Relaxed structures: NaLiBa2As2

In NaLiBa2As2, one As atom in 12 (next to 6 Ba and 3 Na) was replaced by Se or Sb. All runs used one cell of 36 atoms, in which the atoms and the lattice relaxed.

Se substituting for As (next to 6 Ba and 3 Na) in NaLiBa2As2 (P-62m), 1 in 12, spin-polarized, relaxed in PBE (GPAW):
{"group": "P-6", "cell": {"a": 8.031, "c": 18.993}, "sites": [["As", "1b", 0, 0, 0.5], ["As", "1c", "1/3", "2/3", 0], ["As", "1d", "1/3", "2/3", 0.5], ["As", "2g", 0, 0, 0.2487], ["As", "2h", "1/3", "2/3", 0.2497], ["As", "2i", "2/3", "1/3", 0.1345], ["As", "2i", "2/3", "1/3", 0.3632], ["Ba", "6l", 0.084, 0.3332, 0.3725], ["Ba", "6l", 0.085, 0.3369, 0.1307], ["Li", "6l", 0.4412, 0.3313, 0.2512], ["Na", "3j", 0.4301, 0.3397, 0], ["Na", "3k", 0.4246, 0.3334, 0.5], ["Se", "1a", 0, 0, 0]]}

Sb substituting for As (next to 6 Ba and 3 Na) in NaLiBa2As2 (P-62m), 1 in 12, relaxed in PBE (GPAW):
{"group": "P-6", "cell": {"a": 8.077, "c": 19.08}, "sites": [["As", "1b", 0, 0, 0.5], ["As", "1c", "1/3", "2/3", 0], ["As", "1d", "1/3", "2/3", 0.5], ["As", "2g", 0, 0, 0.2516], ["As", "2h", "1/3", "2/3", 0.2528], ["As", "2i", "2/3", "1/3", 0.139], ["As", "2i", "2/3", "1/3", 0.3652], ["Ba", "6l", 0.082, 0.333, 0.3729], ["Ba", "6l", 0.0824, 0.3379, 0.132], ["Li", "6l", 0.4422, 0.3314, 0.2521], ["Na", "3j", 0.4324, 0.345, 0], ["Na", "3k", 0.4243, 0.3336, 0.5], ["Sb", "1a", 0, 0, 0]]}
